Relaxed structures: Cr3Ta3C4

In Cr3Ta3C4 at 5 GPa, every Cr atom was replaced by Al, V, Zr or Hf. Each began in the structure of Cr3Ta3C4, and the atoms and the lattice relaxed at 5 GPa within its symmetry.

Cr3Ta3C4 (P-3m1), at 5 GPa, spin-polarized, relaxed in LAK (VASP) (doubtful):
{"group": "P-3m1", "cell": {"a": 3.049, "c": 14.827}, "sites": [["C", "2d", "1/3", "2/3", 0.0814], ["C", "2d", "1/3", "2/3", 0.41], ["Cr", "1a", 0, 0, 0], ["Cr", "2d", "1/3", "2/3", 0.8579], ["Ta", "1b", 0, 0, 0.5], ["Ta", "2d", "1/3", "2/3", 0.6752]]}

Al3Ta3C4 (P-3m1), at 5 GPa, relaxed in PBEsol (VASP):
{"group": "P-3m1", "cell": {"a": 3.09, "c": 14.743}, "sites": [["Al", "1a", 0, 0, 0], ["Al", "2d", "1/3", "2/3", 0.8572], ["C", "2d", "1/3", "2/3", 0.0816], ["C", "2d", "1/3", "2/3", 0.41], ["Ta", "1b", 0, 0, 0.5], ["Ta", "2d", "1/3", "2/3", 0.6681]]}

V3Ta3C4 (P-3m1), at 5 GPa, spin-polarized, relaxed in PBEsol (VASP):
{"group": "P-3m1", "cell": {"a": 3.011, "c": 14.655}, "sites": [["C", "2d", "1/3", "2/3", 0.0821], ["C", "2d", "1/3", "2/3", 0.4091], ["Ta", "1b", 0, 0, 0.5], ["Ta", "2d", "1/3", "2/3", 0.6751], ["V", "1a", 0, 0, 0], ["V", "2d", "1/3", "2/3", 0.8532]]}

Zr3Ta3C4 (P-3m1), at 5 GPa, relaxed in PBEsol (VASP):
{"group": "P-3m1", "cell": {"a": 3.167, "c": 15.844}, "sites": [["C", "2d", "1/3", "2/3", 0.0896], ["C", "2d", "1/3", "2/3", 0.4178], ["Ta", "1b", 0, 0, 0.5], ["Ta", "2d", "1/3", "2/3", 0.6534], ["Zr", "1a", 0, 0, 0], ["Zr", "2d", "1/3", "2/3", 0.8339]]}

Hf3Ta3C4 (P-3m1), at 5 GPa, relaxed in PBEsol (VASP):
{"group": "P-3m1", "cell": {"a": 3.153, "c": 15.705}, "sites": [["C", "2d", "1/3", "2/3", 0.0879], ["C", "2d", "1/3", "2/3", 0.4168], ["Hf", "1a", 0, 0, 0], ["Hf", "2d", "1/3", "2/3", 0.8367], ["Ta", "1b", 0, 0, 0.5], ["Ta", "2d", "1/3", "2/3", 0.6554]]}

Hf3Ta3C4 (P-3m1), at 5 GPa, relaxed in LAK (VASP):
{"group": "P-3m1", "cell": {"a": 3.205, "c": 15.872}, "sites": [["C", "2d", "1/3", "2/3", 0.0879], ["C", "2d", "1/3", "2/3", 0.4167], ["Hf", "1a", 0, 0, 0], ["Hf", "2d", "1/3", "2/3", 0.8376], ["Ta", "1b", 0, 0, 0.5], ["Ta", "2d", "1/3", "2/3", 0.6543]]}
